Relaxed structures: Cd3HgZn6S10

In Cd3HgZn6S10, every Hg atom was replaced by Be or Mg. Each began in the structure of Cd3HgZn6S10, and the atoms and the lattice relaxed within its symmetry.

Cd3HgZn6S10 (Pm), relaxed in HSE06 (VASP):
{"group": "Pm", "cell": {"a": 6.85, "b": 3.958, "c": 16.502, "beta": 97.96}, "sites": [["Cd", "1a", 0.7329, 0, 0.1991], ["Cd", "1a", 0.8682, 0, 0.6054], ["Cd", "1b", 0.3679, 0.5, 0.6052], ["Hg", "1b", 0.2339, 0.5, 0.2014], ["S", "1a", 0.0447, 0, 0.1364], ["S", "1a", 0.3173, 0, 0.9495], ["S", "1a", 0.5141, 0, 0.5432], ["S", "1a", 0.7847, 0, 0.3546], ["S", "1a", 0.9202, 0, 0.7605], ["S", "1b", 0.0137, 0.5, 0.5431], ["S", "1b", 0.285, 0.5, 0.3561], ["S", "1b", 0.4201, 0.5, 0.7604], ["S", "1b", 0.5468, 0.5, 0.1368], ["S", "1b", 0.817, 0.5, 0.9495], ["Zn", "1a", 0.2688, 0, 0.8059], ["Zn", "1a", 0.4675, 0, 0.4], ["Zn", "1a", 0.9988, 0, 0.9934], ["Zn", "1b", 0.4983, 0.5, 0.9938], ["Zn", "1b", 0.7686, 0.5, 0.8059], ["Zn", "1b", 0.965, 0.5, 0.3999]]}

Cd3HgZn6S10 (Pm), relaxed in r2SCAN (VASP):
{"group": "Pm", "cell": {"a": 6.806, "b": 3.935, "c": 16.478, "beta": 97.92}, "sites": [["Cd", "1a", 0.7329, 0, 0.1991], ["Cd", "1a", 0.869, 0, 0.6064], ["Cd", "1b", 0.3685, 0.5, 0.606], ["Hg", "1b", 0.2343, 0.5, 0.203], ["S", "1a", 0.0443, 0, 0.1348], ["S", "1a", 0.3168, 0, 0.9491], ["S", "1a", 0.5143, 0, 0.5424], ["S", "1a", 0.7849, 0, 0.3545], ["S", "1a", 0.9204, 0, 0.7613], ["S", "1b", 0.0134, 0.5, 0.5423], ["S", "1b", 0.2855, 0.5, 0.3573], ["S", "1b", 0.4202, 0.5, 0.761], ["S", "1b", 0.5462, 0.5, 0.1352], ["S", "1b", 0.8166, 0.5, 0.9491], ["Zn", "1a", 0.2688, 0, 0.8062], ["Zn", "1a", 0.4687, 0, 0.4], ["Zn", "1a", 0.9982, 0, 0.993], ["Zn", "1b", 0.4976, 0.5, 0.9932], ["Zn", "1b", 0.7685, 0.5, 0.8062], ["Zn", "1b", 0.9643, 0.5, 0.3999]]}

BeCd3Zn6S10 (Pm), relaxed in PBEsol (VASP):
{"group": "Pm", "cell": {"a": 6.676, "b": 3.829, "c": 15.96, "beta": 97.85}, "sites": [["Be", "1b", 0.2359, 0.5, 0.1974], ["Cd", "1a", 0.7375, 0, 0.1953], ["Cd", "1a", 0.8629, 0, 0.602], ["Cd", "1b", 0.3744, 0.5, 0.6051], ["S", "1a", 0.0874, 0, 0.1545], ["S", "1a", 0.3124, 0, 0.9522], ["S", "1a", 0.5087, 0, 0.5323], ["S", "1a", 0.7876, 0, 0.3525], ["S", "1a", 0.9157, 0, 0.7616], ["S", "1b", 0.0195, 0.5, 0.5384], ["S", "1b", 0.2783, 0.5, 0.3321], ["S", "1b", 0.4232, 0.5, 0.7626], ["S", "1b", 0.5101, 0.5, 0.1464], ["S", "1b", 0.817, 0.5, 0.9615], ["Zn", "1a", 0.0061, 0, 0.0076], ["Zn", "1a", 0.2641, 0, 0.8062], ["Zn", "1a", 0.4583, 0, 0.3856], ["Zn", "1b", 0.4897, 0.5, 0.0008], ["Zn", "1b", 0.771, 0.5, 0.8136], ["Zn", "1b", 0.9736, 0.5, 0.3923]]}

BeCd3Zn6S10 (Pm), relaxed in r2SCAN (VASP):
{"group": "Pm", "cell": {"a": 6.723, "b": 3.851, "c": 16.07, "beta": 97.87}, "sites": [["Be", "1b", 0.2376, 0.5, 0.1975], ["Cd", "1a", 0.738, 0, 0.1953], ["Cd", "1a", 0.8624, 0, 0.6019], ["Cd", "1b", 0.3749, 0.5, 0.6049], ["S", "1a", 0.0872, 0, 0.1543], ["S", "1a", 0.3116, 0, 0.952], ["S", "1a", 0.5086, 0, 0.5318], ["S", "1a", 0.7896, 0, 0.3526], ["S", "1a", 0.9141, 0, 0.7619], ["S", "1b", 0.0198, 0.5, 0.5385], ["S", "1b", 0.2796, 0.5, 0.3321], ["S", "1b", 0.4215, 0.5, 0.7626], ["S", "1b", 0.51, 0.5, 0.1462], ["S", "1b", 0.8162, 0.5, 0.9616], ["Zn", "1a", 0.0063, 0, 0.0078], ["Zn", "1a", 0.2619, 0, 0.8061], ["Zn", "1a", 0.4606, 0, 0.3852], ["Zn", "1b", 0.4887, 0.5, 0.0009], ["Zn", "1b", 0.7693, 0.5, 0.8138], ["Zn", "1b", 0.9755, 0.5, 0.393]]}

MgCd3Zn6S10 (Pm), relaxed in PBEsol (VASP):
{"group": "Pm", "cell": {"a": 6.735, "b": 3.898, "c": 16.267, "beta": 97.98}, "sites": [["Cd", "1a", 0.7347, 0, 0.1988], ["Cd", "1a", 0.8672, 0, 0.6054], ["Cd", "1b", 0.3691, 0.5, 0.6059], ["Mg", "1b", 0.2315, 0.5, 0.198], ["S", "1a", 0.0563, 0, 0.1404], ["S", "1a", 0.3177, 0, 0.9505], ["S", "1a", 0.5119, 0, 0.5407], ["S", "1a", 0.7848, 0, 0.3546], ["S", "1a", 0.9193, 0, 0.7613], ["S", "1b", 0.0138, 0.5, 0.5417], ["S", "1b", 0.2829, 0.5, 0.3503], ["S", "1b", 0.4204, 0.5, 0.7615], ["S", "1b", 0.5377, 0.5, 0.1384], ["S", "1b", 0.8186, 0.5, 0.9518], ["Zn", "1a", 0.0005, 0, 0.9965], ["Zn", "1a", 0.268, 0, 0.8064], ["Zn", "1a", 0.4635, 0, 0.397], ["Zn", "1b", 0.4988, 0.5, 0.9952], ["Zn", "1b", 0.769, 0.5, 0.8073], ["Zn", "1b", 0.9676, 0.5, 0.3982]]}

MgCd3Zn6S10 (Pm), relaxed in r2SCAN (VASP):
{"group": "Pm", "cell": {"a": 6.781, "b": 3.918, "c": 16.361, "beta": 97.95}, "sites": [["Cd", "1a", 0.7345, 0, 0.1988], ["Cd", "1a", 0.868, 0, 0.6051], ["Cd", "1b", 0.3701, 0.5, 0.6059], ["Mg", "1b", 0.2313, 0.5, 0.1973], ["S", "1a", 0.0572, 0, 0.1409], ["S", "1a", 0.3161, 0, 0.9506], ["S", "1a", 0.5127, 0, 0.5402], ["S", "1a", 0.7851, 0, 0.3547], ["S", "1a", 0.9198, 0, 0.7616], ["S", "1b", 0.0152, 0.5, 0.5413], ["S", "1b", 0.2829, 0.5, 0.349], ["S", "1b", 0.4212, 0.5, 0.7619], ["S", "1b", 0.5362, 0.5, 0.1386], ["S", "1b", 0.8171, 0.5, 0.9522], ["Zn", "1a", 0.2685, 0, 0.8068], ["Zn", "1a", 0.4632, 0, 0.3969], ["Zn", "1a", 0.9991, 0, 0.997], ["Zn", "1b", 0.4969, 0.5, 0.9956], ["Zn", "1b", 0.7698, 0.5, 0.8079], ["Zn", "1b", 0.9686, 0.5, 0.3979]]}
